Relaxed structures: SrIrGe2

In SrIrGe2, every Sr atom was replaced by Ca, Ba or Eu. Each began in the structure of SrIrGe2, and the atoms and the lattice relaxed within its symmetry.

SrIrGe2 (R-3m), relaxed in optB86b-vdW+U (VASP):
{"group": "R-3m", "cell": {"a": 4.214, "c": 16.554}, "sites": [["Ge", "6c", 0, 0, 0.2155], ["Ir", "3b", 0, 0, 0.5], ["Sr", "3a", 0, 0, 0]]}

SrIrGe2 (R-3m), relaxed in OFR2 (VASP):
{"group": "R-3m", "cell": {"a": 4.168, "c": 16.603}, "sites": [["Ge", "6c", 0, 0, 0.2142], ["Ir", "3b", 0, 0, 0.5], ["Sr", "3a", 0, 0, 0]]}

SrIrGe2 (R-3m), relaxed in LDA (SIESTA):
{"group": "R-3m", "cell": {"a": 4.169, "c": 16.057}, "sites": [["Ge", "6c", 0, 0, 0.2159], ["Ir", "3b", 0, 0, 0.5], ["Sr", "3a", 0, 0, 0]]}

CaIrGe2 (R-3m), relaxed in optB86b-vdW+U (VASP):
{"group": "R-3m", "cell": {"a": 4.181, "c": 15.382}, "sites": [["Ca", "3a", 0, 0, 0], ["Ge", "6c", 0, 0, 0.2212], ["Ir", "3b", 0, 0, 0.5]]}

CaIrGe2 (R-3m), relaxed in OFR2 (VASP):
{"group": "R-3m", "cell": {"a": 4.13, "c": 15.494}, "sites": [["Ca", "3a", 0, 0, 0], ["Ge", "6c", 0, 0, 0.2195], ["Ir", "3b", 0, 0, 0.5]]}

CaIrGe2 (R-3m), relaxed in r2SCAN (VASP):
{"group": "R-3m", "cell": {"a": 4.148, "c": 15.749}, "sites": [["Ca", "3a", 0, 0, 0], ["Ge", "6c", 0, 0, 0.2182], ["Ir", "3b", 0, 0, 0.5]]}

CaIrGe2 (R-3m), relaxed in HSE06 (our DFT code):
{"group": "R-3m", "cell": {"a": 4.144, "c": 15.706}, "sites": [["Ca", "3a", 0, 0, 0], ["Ge", "6c", 0, 0, 0.2177], ["Ir", "3b", 0, 0, 0.5]]}

CaIrGe2 (R-3m), relaxed in HSE12s (our DFT code):
{"group": "R-3m", "cell": {"a": 4.134, "c": 15.803}, "sites": [["Ca", "3a", 0, 0, 0], ["Ge", "6c", 0, 0, 0.2172], ["Ir", "3b", 0, 0, 0.5]]}

BaIrGe2 (R-3m), relaxed in optB86b-vdW+U (VASP):
{"group": "R-3m", "cell": {"a": 4.243, "c": 17.698}, "sites": [["Ba", "3a", 0, 0, 0], ["Ge", "6c", 0, 0, 0.211], ["Ir", "3b", 0, 0, 0.5]]}

BaIrGe2 (R-3m), relaxed in OFR2 (VASP):
{"group": "R-3m", "cell": {"a": 4.197, "c": 17.662}, "sites": [["Ba", "3a", 0, 0, 0], ["Ge", "6c", 0, 0, 0.21], ["Ir", "3b", 0, 0, 0.5]]}

BaIrGe2 (R-3m), relaxed in r2SCAN (VASP):
{"group": "R-3m", "cell": {"a": 4.218, "c": 17.94}, "sites": [["Ba", "3a", 0, 0, 0], ["Ge", "6c", 0, 0, 0.2089], ["Ir", "3b", 0, 0, 0.5]]}

BaIrGe2 (R-3m), relaxed in HSE06 (our DFT code):
{"group": "R-3m", "cell": {"a": 4.198, "c": 18.0}, "sites": [["Ba", "3a", 0, 0, 0], ["Ge", "6c", 0, 0, 0.209], ["Ir", "3b", 0, 0, 0.5]]}

BaIrGe2 (R-3m), relaxed in HSE12s (our DFT code):
{"group": "R-3m", "cell": {"a": 4.19, "c": 18.041}, "sites": [["Ba", "3a", 0, 0, 0], ["Ge", "6c", 0, 0, 0.2086], ["Ir", "3b", 0, 0, 0.5]]}

BaIrGe2 (R-3m), relaxed in LDA (SIESTA):
{"group": "R-3m", "cell": {"a": 4.196, "c": 17.274}, "sites": [["Ba", "3a", 0, 0, 0], ["Ge", "6c", 0, 0, 0.211], ["Ir", "3b", 0, 0, 0.5]]}

EuIrGe2 (R-3m), spin-polarized, relaxed in optB86b-vdW+U (VASP):
{"group": "R-3m", "cell": {"a": 4.201, "c": 16.068}, "sites": [["Eu", "3a", 0, 0, 0], ["Ge", "6c", 0, 0, 0.2178], ["Ir", "3b", 0, 0, 0.5]]}

EuIrGe2 (R-3m), spin-polarized, relaxed in r2SCAN (VASP):
{"group": "R-3m", "cell": {"a": 4.169, "c": 15.875}, "sites": [["Eu", "3a", 0, 0, 0], ["Ge", "6c", 0, 0, 0.2173], ["Ir", "3b", 0, 0, 0.5]]}

EuIrGe2 (R-3m), spin-polarized, relaxed in HSE06 (our DFT code):
{"group": "R-3m", "cell": {"a": 4.164, "c": 16.294}, "sites": [["Eu", "3a", 0, 0, 0], ["Ge", "6c", 0, 0, 0.215], ["Ir", "3b", 0, 0, 0.5]]}

EuIrGe2 (R-3m), spin-polarized, relaxed in HSE12s (our DFT code) (doubtful: it relaxed to a cell whose proportions differ from the given one's by over 8%):
{"group": "R-3m", "cell": {"a": 4.15, "c": 16.62}, "sites": [["Eu", "3a", 0, 0, 0], ["Ge", "6c", 0, 0, 0.2141], ["Ir", "3b", 0, 0, 0.5]]}

CaIrGe2 (R-3m), held on the lattice of SrIrGe2, relaxed in PBEsol (our DFT code):
{"group": "R-3m", "cell": {"a": 4.172, "c": 16.432}, "sites": [["Ca", "3a", 0, 0, 0], ["Ge", "6c", 0, 0, 0.2168], ["Ir", "3b", 0, 0, 0.5]]}

CaIrGe2 (R-3m), held on the lattice of SrIrGe2, relaxed in optB86b-vdW+U (VASP):
{"group": "R-3m", "cell": {"a": 4.214, "c": 16.554}, "sites": [["Ca", "3a", 0, 0, 0], ["Ge", "6c", 0, 0, 0.2186], ["Ir", "3b", 0, 0, 0.5]]}

CaIrGe2 (R-3m), held on the lattice of SrIrGe2, relaxed in OFR2 (VASP):
{"group": "R-3m", "cell": {"a": 4.168, "c": 16.599}, "sites": [["Ca", "3a", 0, 0, 0], ["Ge", "6c", 0, 0, 0.2172], ["Ir", "3b", 0, 0, 0.5]]}

CaIrGe2 (R-3m), held on the lattice of SrIrGe2, relaxed in r2SCAN (VASP):
{"group": "R-3m", "cell": {"a": 4.186, "c": 16.79}, "sites": [["Ca", "3a", 0, 0, 0], ["Ge", "6c", 0, 0, 0.216], ["Ir", "3b", 0, 0, 0.5]]}

CaIrGe2 (R-3m), held on the lattice of SrIrGe2, relaxed in HSE06 (our DFT code):
{"group": "R-3m", "cell": {"a": 4.171, "c": 16.861}, "sites": [["Ca", "3a", 0, 0, 0], ["Ge", "6c", 0, 0, 0.2155], ["Ir", "3b", 0, 0, 0.5]]}

CaIrGe2 (R-3m), held on the lattice of SrIrGe2, relaxed in HSE12s (our DFT code):
{"group": "R-3m", "cell": {"a": 4.16, "c": 16.911}, "sites": [["Ca", "3a", 0, 0, 0], ["Ge", "6c", 0, 0, 0.215], ["Ir", "3b", 0, 0, 0.5]]}
